Crystal record: Sn2TeS6 (P-31m)

The starting structure is a calculated one from the Alexandria database (agm005756275).

Structure relaxed by r2SCAN+D3(BJ) in our DFT code. Relaxed separately: the hybrid HSE06+D3(BJ) (our DFT code) and rVV10 (our DFT code).

Computing times, on virtual CPUs of a shared AMD EPYC server
Method | k-points | One run
r2SCAN+D3(BJ) (our DFT code) | 4×4×4 | 20 s on 1 CPU
r2SCAN+D3(BJ) (VASP) | 4×4×4 | not given
rVV10 (our DFT code) | 4×4×4 | 18 s on 1 CPU
MS0 (VASP) | 4×4×4 | not given
SCAN (GPAW) | 4×4×4 | not given
HSE06+D3(BJ) (our DFT code) | 3×3×3 | 36 s on 1 CPU
One run is the wall time to compute the 9-atom cell from scratch, at fixed geometry with those k-points, plus any analysis of its bands, orbitals and charges, which differs between methods. Semilocal runs correct the energies, forces and stresses of HSE06+D3(BJ) (our DFT code) for a coarse k-mesh, and a single run's time leaves them out.

Spin-orbit coupling is left out of the properties listed below, though the crystal holds Te. The formation energy's elemental references include the S8 molecule. HSE06+D3(BJ) (our DFT code): In tests on layered crystals, this functional made a layer's own lattice about 1% too small, and put the layers about 3% too close. The HSE06+D3(BJ) k-mesh is coarse, which can put its gap about 0.05 eV off.

Property | Method and value
Band gap (eV) | r2SCAN+D3(BJ) gives 0.98, HSE06+D3(BJ) gives 1.15, rVV10 gives 0.59
Formation energy (eV/atom) | r2SCAN+D3(BJ) gives −0.386, HSE06+D3(BJ) gives −0.397, rVV10 gives −0.337
Volume per atom (Å³) | r2SCAN+D3(BJ) gives 23.72, HSE06+D3(BJ) gives 22.35, rVV10 gives 24.31
Bulk modulus (GPa) | HSE06+D3(BJ) gives 40, rVV10 gives 34
Harmonic-mean electron mass (m_e) | r2SCAN+D3(BJ) gives 0.584, HSE06+D3(BJ) gives 0.503, rVV10 gives 0.511
Harmonic-mean hole mass (m_e) | r2SCAN+D3(BJ) gives 1.47, HSE06+D3(BJ) gives 0.72, rVV10 gives 0.78

In r2SCAN+D3(BJ) the gap is indirect; the valence edge is mainly S p; the conduction edge is mainly S p and Sn s. PBEsol+D3(BJ) in the program VASP disagrees on the band gap, giving 0.29 eV. The hybrid MN12-SX in the program VASP has no result, as it failed a test of convergence. The cohesive energies that follow leave out zero-point motion and spin-orbit coupling. Auxiliary-field quantum Monte Carlo (AFQMC, in our DFT code with VASP) gives a cohesive energy of 3.30 ± 0.07 eV/atom at the r2SCAN+D3(BJ) geometry, while PBEsol gives 3.62, r2SCAN gives 3.22, Hartree-Fock gives 1.16 and the RPA on Hartree-Fock's orbitals gives 2.77.

At 0 K, r2SCAN+D3(BJ) finds no imaginary vibration at the zone centre.

The crystal is trigonal, P-31m (No. 162), with a = 6.424 Å, c = 5.974 Å. Its sites are S 6k (0, 0.3455, 0.249); Sn 2c (1/3, 2/3, 0); Te 1a (0, 0, 0). Sn has 6 S at 2.57 Å; Te has 6 S at 2.67 Å.